Relaxed structures: Sc2GaAlO6

One point defect at a time was put into Sc2GaAlO6: Ga-on-Sc antisite (site 1 of 2); Al interstitial. The perfect cell has 40 atoms. Its lattice was held, and the atoms relaxed.

A neutral Ga-on-Sc antisite (site 1 of 2) in Sc2GaAlO6 (R3), 40-atom cell, relaxed in PBEsol (Quantum ESPRESSO):
{"group": "R3", "cell": {"a": 10.206, "c": 13.737}, "sites": [["Al", "3a", 0, 0, 0.8497], ["Al", "9b", 0.0031, 0.5007, 0.8496], ["Ga", "3a", 0, 0, 0.146], ["Ga", "3a", 0, 0, 0.6412], ["Ga", "9b", 0.1656, 0.8323, 0.9741], ["O", "9b", 0.0018, 0.8252, 0.5826], ["O", "9b", 0.0025, 0.6431, 0.7519], ["O", "9b", 0.0042, 0.1454, 0.7532], ["O", "9b", 0.0047, 0.3282, 0.5835], ["O", "9b", 0.006, 0.8449, 0.2491], ["O", "9b", 0.0198, 0.1822, 0.0907], ["O", "9b", 0.1665, 0.4739, 0.0852], ["O", "9b", 0.1698, 0.1604, 0.9158], ["Sc", "3a", 0, 0, 0.3546], ["Sc", "9b", 0.1657, 0.8323, 0.4768], ["Sc", "9b", 0.1674, 0.3365, 0.6903]]}

A neutral Al interstitial in Sc2GaAlO6 (R3), 40-atom cell, spin-polarized, relaxed in PBEsol (Quantum ESPRESSO):
{"group": "R3", "cell": {"a": 10.206, "c": 13.737}, "sites": [["Al", "3a", 0, 0, 0.314], ["Al", "3a", 0, 0, 0.4944], ["Al", "9b", 0.0054, 0.5068, 0.3496], ["Ga", "3a", 0, 0, 0.0776], ["Ga", "9b", 0.1648, 0.8312, 0.474], ["O", "9b", 0.0038, 0.3366, 0.7442], ["O", "9b", 0.0067, 0.7947, 0.0823], ["O", "9b", 0.0123, 0.8444, 0.7594], ["O", "9b", 0.0135, 0.16, 0.5753], ["O", "9b", 0.0145, 0.6489, 0.253], ["O", "9b", 0.1507, 0.1457, 0.4135], ["O", "9b", 0.1519, 0.0054, 0.2464], ["O", "9b", 0.1581, 0.4578, 0.5851], ["Sc", "3a", 0, 0, 0.6769], ["Sc", "3a", 0, 0, 0.8766], ["Sc", "9b", 0.0005, 0.5023, 0.6401], ["Sc", "9b", 0.0099, 0.5021, 0.8525]]}
